Relaxed structures: HgZnO2

One point defect at a time was put into HgZnO2: O vacancy (1-fold site); O vacancy (4-fold site). The perfect cell has 36 atoms. Its lattice was held, and the atoms relaxed.

A neutral O vacancy (4-fold site) in HgZnO2 (P3m1), 36-atom cell, relaxed in PBE:
{"group": "R3m", "cell": {"a": 10.211, "c": 17.861}, "sites": [["Hg", "3a", 0, 0, 0.2142], ["Hg", "3a", 0, 0, 0.5468], ["Hg", "3a", 0, 0, 0.8472], ["Hg", "18c", 0.0001, 0.3267, 0.8843], ["O", "3a", 0, 0, 0.0895], ["O", "3a", 0, 0, 0.4226], ["O", "9b", 0.1036, 0.2072, 0.9436], ["O", "9b", 0.108, 0.216, 0.6167], ["O", "9b", 0.1093, 0.5546, 0.945], ["O", "18c", 0.0052, 0.3344, 0.09], ["Zn", "9b", 0.0795, 0.5398, 0.3882], ["Zn", "9b", 0.11, 0.22, 0.0518], ["Zn", "9b", 0.111, 0.222, 0.3868]]}
